Relaxed structures: AgCuBrI

In AgCuBrI, every Ag atom was replaced by Na, Au, Hg or Tl. Each began in the structure of AgCuBrI, and the atoms and the lattice relaxed within its symmetry.

AgCuBrI (P3m1), relaxed in PBEsol (our DFT code):
{"group": "P3m1", "cell": {"a": 4.228, "c": 7.062}, "sites": [["Ag", "1b", "1/3", "2/3", 0.8707], ["Br", "1a", 0, 0, 0.0254], ["Cu", "1a", 0, 0, 0.3704], ["I", "1b", "1/3", "2/3", 0.4836]]}

AgCuBrI (P3m1), relaxed in HSE06 (VASP):
{"group": "P3m1", "cell": {"a": 4.35, "c": 7.212}, "sites": [["Ag", "1b", "1/3", "2/3", 0.8731], ["Br", "1a", 0, 0, 0.0231], ["Cu", "1a", 0, 0, 0.37], ["I", "1b", "1/3", "2/3", 0.4837]]}

AgCuBrI (P3m1), relaxed in WC (SIESTA):
{"group": "P3m1", "cell": {"a": 4.27, "c": 7.113}, "sites": [["Ag", "1b", "1/3", "2/3", 0.8735], ["Br", "1a", 0, 0, 0.0243], ["Cu", "1a", 0, 0, 0.3685], ["I", "1b", "1/3", "2/3", 0.4837]]}

NaCuBrI (P3m1), relaxed in PBEsol (our DFT code):
{"group": "P3m1", "cell": {"a": 4.329, "c": 7.41}, "sites": [["Br", "1a", 0, 0, 0.0361], ["Cu", "1a", 0, 0, 0.3677], ["I", "1b", "1/3", "2/3", 0.4655], ["Na", "1b", "1/3", "2/3", 0.8808]]}

NaCuBrI (P3m1), relaxed in WC (SIESTA):
{"group": "P3m1", "cell": {"a": 4.383, "c": 7.4}, "sites": [["Br", "1a", 0, 0, 0.0333], ["Cu", "1a", 0, 0, 0.3671], ["I", "1b", "1/3", "2/3", 0.4666], ["Na", "1b", "1/3", "2/3", 0.883]]}

AuCuBrI (P3m1), unstable to distortion according to a learned potential, relaxed in r2SCAN (our DFT code):
{"group": "P3m1", "cell": {"a": 4.209, "c": 7.315}, "sites": [["Au", "1b", "1/3", "2/3", 0.851], ["Br", "1a", 0, 0, 0.0389], ["Cu", "1a", 0, 0, 0.3674], ["I", "1b", "1/3", "2/3", 0.4926]]}

AuCuBrI (P3m1), unstable to distortion according to a learned potential, relaxed in PBEsol (our DFT code):
{"group": "P3m1", "cell": {"a": 4.179, "c": 7.133}, "sites": [["Au", "1b", "1/3", "2/3", 0.858], ["Br", "1a", 0, 0, 0.033], ["Cu", "1a", 0, 0, 0.3686], ["I", "1b", "1/3", "2/3", 0.4904]]}

AuCuBrI (P3m1), unstable to distortion according to a learned potential, relaxed in HSE06 (VASP):
{"group": "P3m1", "cell": {"a": 4.293, "c": 7.228}, "sites": [["Au", "1b", "1/3", "2/3", 0.8591], ["Br", "1a", 0, 0, 0.0294], ["Cu", "1a", 0, 0, 0.37], ["I", "1b", "1/3", "2/3", 0.4914]]}

AuCuBrI (P3m1), unstable to distortion according to a learned potential, relaxed in WC (SIESTA):
{"group": "P3m1", "cell": {"a": 4.215, "c": 7.236}, "sites": [["Au", "1b", "1/3", "2/3", 0.8611], ["Br", "1a", 0, 0, 0.033], ["Cu", "1a", 0, 0, 0.3665], ["I", "1b", "1/3", "2/3", 0.4894]]}

HgCuBrI (P3m1), unstable to distortion according to a learned potential, relaxed in PBEsol (our DFT code):
{"group": "P3m1", "cell": {"a": 4.179, "c": 8.125}, "sites": [["Br", "1a", 0, 0, 0.0691], ["Cu", "1a", 0, 0, 0.3585], ["Hg", "1b", "1/3", "2/3", 0.8542], ["I", "1b", "1/3", "2/3", 0.4682]]}

HgCuBrI (P3m1), unstable to distortion according to a learned potential, relaxed in WC (SIESTA):
{"group": "P3m1", "cell": {"a": 4.169, "c": 8.13}, "sites": [["Br", "1a", 0, 0, 0.0626], ["Cu", "1a", 0, 0, 0.3555], ["Hg", "1b", "1/3", "2/3", 0.8556], ["I", "1b", "1/3", "2/3", 0.4762]]}

TlCuBrI (P3m1), unstable to distortion according to a learned potential, relaxed in PBEsol (our DFT code):
{"group": "P3m1", "cell": {"a": 4.27, "c": 8.616}, "sites": [["Br", "1a", 0, 0, 0.0751], ["Cu", "1a", 0, 0, 0.3613], ["I", "1b", "1/3", "2/3", 0.4462], ["Tl", "1b", "1/3", "2/3", 0.8674]]}

TlCuBrI (P3m1), unstable to distortion according to a learned potential, relaxed in HSE06 (VASP):
{"group": "P3m1", "cell": {"a": 4.422, "c": 8.767}, "sites": [["Br", "1a", 0, 0, 0.0702], ["Cu", "1a", 0, 0, 0.3645], ["I", "1b", "1/3", "2/3", 0.4435], ["Tl", "1b", "1/3", "2/3", 0.8718]]}

TlCuBrI (P3m1), unstable to distortion according to a learned potential, relaxed in WC (SIESTA):
{"group": "P3m1", "cell": {"a": 4.32, "c": 8.615}, "sites": [["Br", "1a", 0, 0, 0.0735], ["Cu", "1a", 0, 0, 0.3607], ["I", "1b", "1/3", "2/3", 0.4493], ["Tl", "1b", "1/3", "2/3", 0.8665]]}

NaCuBrI (P3m1), held on the lattice of AgCuBrI, relaxed in r2SCAN (our DFT code):
{"group": "P3m1", "cell": {"a": 4.288, "c": 7.193}, "sites": [["Br", "1a", 0, 0, 0.0278], ["Cu", "1a", 0, 0, 0.3688], ["I", "1b", "1/3", "2/3", 0.4712], ["Na", "1b", "1/3", "2/3", 0.8822]]}

NaCuBrI (P3m1), held on the lattice of AgCuBrI, relaxed in PBEsol (our DFT code):
{"group": "P3m1", "cell": {"a": 4.228, "c": 7.061}, "sites": [["Br", "1a", 0, 0, 0.0296], ["Cu", "1a", 0, 0, 0.3709], ["I", "1b", "1/3", "2/3", 0.4692], ["Na", "1b", "1/3", "2/3", 0.8803]]}

NaCuBrI (P3m1), held on the lattice of AgCuBrI, relaxed in HSE06 (VASP):
{"group": "P3m1", "cell": {"a": 4.351, "c": 7.213}, "sites": [["Br", "1a", 0, 0, 0.025], ["Cu", "1a", 0, 0, 0.3686], ["I", "1b", "1/3", "2/3", 0.4711], ["Na", "1b", "1/3", "2/3", 0.8852]]}

NaCuBrI (P3m1), held on the lattice of AgCuBrI, relaxed in WC (SIESTA):
{"group": "P3m1", "cell": {"a": 4.269, "c": 7.114}, "sites": [["Br", "1a", 0, 0, 0.0281], ["Cu", "1a", 0, 0, 0.3686], ["I", "1b", "1/3", "2/3", 0.4712], ["Na", "1b", "1/3", "2/3", 0.882]]}
